Relaxed structures: Al2NP

Films of Al2NP with (10-10) faces were cut to different thicknesses. Each has the bulk's composition, and bare surfaces. Indices refer to the conventional cell of the ordered crystal (R-3m). On the cubic axes of the simpler crystal in which N and P aren't told apart, (10-10) is of the type {211}. The in-plane lattice was held at the bulk's, and all atoms relaxed.

Al2NP (R-3m), relaxed in PBE (Quantum ESPRESSO):
{"group": "R-3m", "cell": {"a": 3.176, "c": 16.63}, "sites": [["Al", "6c", 0, 0, 0.2366], ["N", "3b", 0, 0, 0.5], ["P", "3a", 0, 0, 0]]}

The (10-10) surface of Al2NP (R-3m), 4.6 Å film, relaxed in PBE (Quantum ESPRESSO):
20
Lattice="3.1764 0 0 0 16.6315 0 0 0 16.6645" pbc="T T F"
N 1.588 4.146 4.621
Al 0 3.306 4.9
P 1.588 8.041 4.949
Al 1.588 5.754 5.454
N 0 1.67 5.678
Al 1.588 1.168 6.384
Al 0 7.9 6.808
P 0 5.436 7.389
Al 1.588 10.148 7.775
P 1.588 0 8.332
N 1.588 8.316 8.332
Al 1.588 6.484 8.889
P 0 11.196 9.275
Al 0 8.732 9.856
Al 1.588 15.463 10.28
N 0 14.962 10.986
Al 1.588 10.878 11.21
P 1.588 8.59 11.716
Al 0 13.326 11.764
N 1.588 12.485 12.043

The (10-10) surface of Al2NP (R-3m), 5.5 Å film, relaxed in PBE (Quantum ESPRESSO):
24
Lattice="3.1764 0 0 0 16.6315 0 0 0 17.5806" pbc="T T F"
P 1.588 0.158 5.827
P 1.588 6.503 5.89
N 1.588 13.036 6.419
Al 0 1.667 6.547
Al 0 13.884 6.718
N 0 3.432 6.849
Al 1.588 4.373 6.959
Al 1.588 11.555 7.476
Al 1.588 7.986 7.641
P 0 9.847 7.773
Al 1.588 16.113 8.105
N 0 14.998 8.239
N 1.588 7.178 9.341
Al 0 6.063 9.475
P 1.588 12.328 9.808
Al 0 14.19 9.94
Al 0 10.62 10.105
Al 0 1.171 10.622
N 1.588 2.112 10.732
Al 1.588 8.291 10.863
Al 1.588 3.877 11.034
N 0 9.14 11.162
P 0 15.672 11.69
P 0 5.386 11.754
